Computed properties of AlInGa2SbAs3 (P3m1)

AlInGa2SbAs3 was modelled from In2Ga2PAs3 (R3m; itself made from InAs by substitution) by replacing P by Sb, then making a 3 + 3 superlattice of In and Al (0001) planes (on the ordered crystal's own axes).

How was it computed?
We optimised the atoms and lattice with plane-wave PBE in VASP, keeping the symmetry. For comparison we relaxed it with the machine-learned potential SevenNet-0+D3(BJ).

Computing times, on virtual CPUs of a shared server
Method | k-points | Work | Runs | Total CPU time
PBE (VASP) | 6×6×1 or 7×7×7 | 5 cells of 8 to 24 atoms, relaxed | 38 | 4.1 h
SevenNet-0+D3(BJ) | n/a | 5 cells of 8 to 24 atoms, relaxed, some with phonons and elastic constants | 242 | 3.8 min
This crystal was computed as one of a series. A total includes any relaxation, mostly from another method's geometry, and further runs for band edges, spin states, other properties or references, whose cells and meshes can differ.

Where are the atoms?
The crystal is trigonal (P3m1). Its primitive cell in POSCAR format:
AlInGa2SbAs3
1.0
4.2212 0 0
-2.1106 3.6557 0
0 0 41.6065
Sb Ga As Al In
3 6 9 3 3
Direct
0.3333 0.6667 0.1675
0.6667 0.3333 0.8335
0 0 0.4903
0.3333 0.6667 0.103
0.6667 0.3333 0.7688
0 0 0.4257
0.6667 0.3333 0.2695
0 0 0.9466
0.3333 0.6667 0.603
0.6667 0.3333 0.3297
0 0 0.0067
0.3333 0.6667 0.6628
0.6667 0.3333 0.0844
0 0 0.7509
0.3333 0.6667 0.4075
0 0 0.251
0.3333 0.6667 0.9283
0.6667 0.3333 0.585
0.6667 0.3333 0.0248
0.3333 0.6667 0.3476
0 0 0.1913
0 0 0.6864
0.3333 0.6667 0.8645
0.6667 0.3333 0.5212

What is known of its stability?
At 0 K, SevenNet-0+D3(BJ) finds no imaginary vibration at the zone centre.

What does the calculation predict?
Method | Formation energy (eV/atom) | Volume per atom (Å³) | Bulk modulus (GPa)
PBE | −0.245 | 26.75 | n/a
SevenNet-0+D3(BJ) | −0.220 | 25.55 | 54

It has no band gap in PBE. The tight-binding model GFN1-xTB has no result, as it failed a test of convergence.